Relaxed structures: TiSi

In TiSi, every Ti atom was replaced by Zr, Nb, Hf or Ta. Each began in the structure of TiSi, and the atoms and the lattice relaxed within its symmetry.

ZrSi (Cmmm), unstable to distortion according to a learned potential, relaxed in PBE (VASP):
{"group": "Cmmm", "cell": {"a": 3.927, "b": 4.855, "c": 3.827}, "sites": [["Si", "2d", 0, 0, 0.5], ["Zr", "2b", 0, 0.5, 0]]}

NbSi (Cmmm), unstable to distortion according to a learned potential, relaxed in PBE (VASP):
{"group": "Cmmm", "cell": {"a": 3.556, "b": 4.7, "c": 3.793}, "sites": [["Nb", "2b", 0, 0.5, 0], ["Si", "2d", 0, 0, 0.5]]}

HfSi (Cmmm), unstable to distortion according to a learned potential, relaxed in PBE (VASP):
{"group": "Cmmm", "cell": {"a": 3.896, "b": 4.78, "c": 3.796}, "sites": [["Hf", "2b", 0, 0.5, 0], ["Si", "2d", 0, 0, 0.5]]}

TaSi (Cmmm), unstable to distortion according to a learned potential, relaxed in PBE (VASP):
{"group": "Cmmm", "cell": {"a": 3.566, "b": 4.7, "c": 3.777}, "sites": [["Si", "2d", 0, 0, 0.5], ["Ta", "2b", 0, 0.5, 0]]}

TaSi (Cmmm), unstable to distortion according to a learned potential, relaxed in LDA (GPAW):
{"group": "Cmmm", "cell": {"a": 3.505, "b": 4.604, "c": 3.742}, "sites": [["Si", "2d", 0, 0, 0.5], ["Ta", "2b", 0, 0.5, 0]]}

HfSi (Cmmm), held on the lattice of TiSi, relaxed in PBE (VASP):
{"group": "Cmmm", "cell": {"a": 3.641, "b": 4.22, "c": 3.802}, "sites": [["Hf", "2b", 0, 0.5, 0], ["Si", "2d", 0, 0, 0.5]]}
